Relaxed structures: Co2Pd

Biaxial strain was applied to Co2Pd in the (001) plane. Positive strain is tensile. Indices refer to the conventional cell of the ordered crystal (Immm). On the cubic axes of the simpler crystal in which Co and Pd aren't told apart, (001) is of the type {110}. The atoms and the rest of the lattice relaxed, so that the only stress is the imposed one.

Co2Pd (Immm), -3% biaxial strain in the (001) plane, spin-polarized, relaxed in PBEsol (VASP):
{"group": "Immm", "cell": {"a": 2.512, "b": 3.39, "c": 8.182}, "sites": [["Co", "4i", 0, 0, 0.1818], ["Pd", "2c", 0, 0, 0.5]]}

Co2Pd (Immm), -1.5% biaxial strain in the (001) plane, spin-polarized, relaxed in PBEsol (VASP):
{"group": "Immm", "cell": {"a": 2.551, "b": 3.443, "c": 8.039}, "sites": [["Co", "4i", 0, 0, 0.18], ["Pd", "2c", 0, 0, 0.5]]}

Co2Pd (Immm), +1.5% biaxial strain in the (001) plane, spin-polarized, relaxed in PBEsol (VASP):
{"group": "Immm", "cell": {"a": 2.628, "b": 3.548, "c": 7.803}, "sites": [["Co", "4i", 0, 0, 0.1758], ["Pd", "2c", 0, 0, 0.5]]}

Co2Pd (Immm), +3% biaxial strain in the (001) plane, spin-polarized, relaxed in PBEsol (VASP):
{"group": "Immm", "cell": {"a": 2.667, "b": 3.6, "c": 7.701}, "sites": [["Co", "4i", 0, 0, 0.1734], ["Pd", "2c", 0, 0, 0.5]]}

Co2Pd (Immm), +3% biaxial strain in the (001) plane, other dimensions held, spin-polarized, relaxed in PBEsol (VASP):
{"group": "Immm", "cell": {"a": 2.667, "b": 3.6, "c": 7.915}, "sites": [["Co", "4i", 0, 0, 0.1765], ["Pd", "2c", 0, 0, 0.5]]}
